Relaxed structures: TiO2

The amount of Br in TiO2 was varied, by putting it in place of one O atom in cells of 27 and 9 atoms. In each cell the atoms and the lattice relaxed.

Br substituting for O in TiO2 (P6222), 5.56% Br, spin-polarized, relaxed in r2SCAN (VASP):
27
Lattice="-6.4614 -5.3212 3.0722 -6.1177 4.7732 2.8784 -6.1177 -0.1062 -5.573" pbc="T T T"
O -7.312 -1.541 -3.792
O -8.934 1.037 -3.778
O -11.385 -3.167 -2.853
Ti -7.989 -0.17 -2.83
O -11.287 2.498 -2.833
O -6.754 0.654 -1.825
O -13.085 0.42 -1.602
Ti -6.118 2.309 -1.389
Ti -12.191 1.98 -1.346
Ti -10.708 -3.02 -1.184
Br -9.348 -0.94 -0.873
O -9.763 -4.445 -0.614
O -4.759 2.242 -0.161
O -5.612 -2.252 -0.059
O -11.943 -2.562 0.032
O -11.037 1.847 0.047
O -7.41 -4.357 1.125
Ti -6.506 -2.81 1.419
Ti -3.927 2.539 1.412
O -9.291 3.733 1.464
Ti -10.345 2.266 1.667
O -7.66 -1.537 2.001
O -13.938 -1.915 2.239
O -9.348 0.877 2.274
Ti -8.352 -0.344 3.174
Ti -14.77 -0.701 3.283
O -9.406 -1.253 4.343

Br substituting for O in TiO2 (P6222), 5.56% Br, spin-polarized, relaxed in PBEsol (VASP):
27
Lattice="-6.4718 -5.2647 3.0396 -6.1922 4.8198 2.8804 -6.1922 -0.0846 -5.6142" pbc="T T T"
O -7.332 -1.438 -3.812
O -9.091 1.03 -3.828
Ti -8.099 -0.113 -2.867
O -11.524 -3.111 -2.846
O -11.369 2.565 -2.821
O -6.927 0.757 -1.843
O -13.295 0.566 -1.671
Ti -12.339 2.076 -1.369
Ti -6.192 2.359 -1.382
Ti -10.758 -2.956 -1.225
Br -9.428 -0.883 -0.919
O -9.765 -4.359 -0.716
O -4.909 2.204 -0.102
O -11.93 -2.504 0.039
O -5.561 -2.26 -0.039
O -11.225 1.86 0.042
O -7.487 -4.255 1.116
O -9.392 3.752 1.347
Ti -6.517 -2.753 1.419
Ti -3.996 2.529 1.42
Ti -10.443 2.292 1.613
O -7.631 -1.424 1.938
O -13.948 -1.72 2.163
O -9.428 0.901 2.172
Ti -8.413 -0.278 3.098
Ti -14.86 -0.564 3.205
O -9.464 -1.239 4.228

Br substituting for O in TiO2 (P6222), 16.7% Br, spin-polarized, relaxed in r2SCAN (VASP):
9
Lattice="-0.4887 -5.4157 3.1267 0.2444 5.196 2.7462 -6.5255 -0.4573 0.264" pbc="T T T"
Ti -4.414 2.192 1.586
O -1.412 -1.493 1.917
O -3.263 0.863 2.023
O -5.626 2.422 2.914
Ti -2.112 -0.18 2.955
O -5.602 -3.466 3.057
O -0.899 0.855 3.819
Ti 0 2.403 4.162
Br -3.507 -1.108 4.862

Br substituting for O in TiO2 (P6222), 16.7% Br, spin-polarized, relaxed in PBEsol (VASP):
9
Lattice="-0.406 -5.464 3.1546 0.203 5.1875 2.6757 -6.5592 -0.3843 0.2219" pbc="T T T"
Ti -4.418 2.205 1.529
O -1.343 -1.452 1.928
O -3.28 0.854 1.923
Ti -2.141 -0.163 2.896
O -5.597 2.411 2.862
O -5.622 -3.452 3.083
O -0.962 0.888 3.741
Ti 0 2.39 4.139
Br -3.483 -1.136 4.785

Br substituting for O in TiO2 (P6222), 16.7% Br, spin-polarized, relaxed in PBE (GPAW):
9
Lattice="-0.398 -5.5312 3.1934 0.199 5.2506 2.7074 -6.6493 -0.3766 0.2175" pbc="T T T"
Ti -4.496 2.206 1.551
O -1.304 -1.421 1.945
O -3.325 0.856 1.918
Ti -2.153 -0.136 2.903
O -5.637 2.428 2.934
O -5.743 -3.513 3.153
O -1.012 0.95 3.787
Ti 0 2.43 4.209
Br -3.524 -1.178 4.782
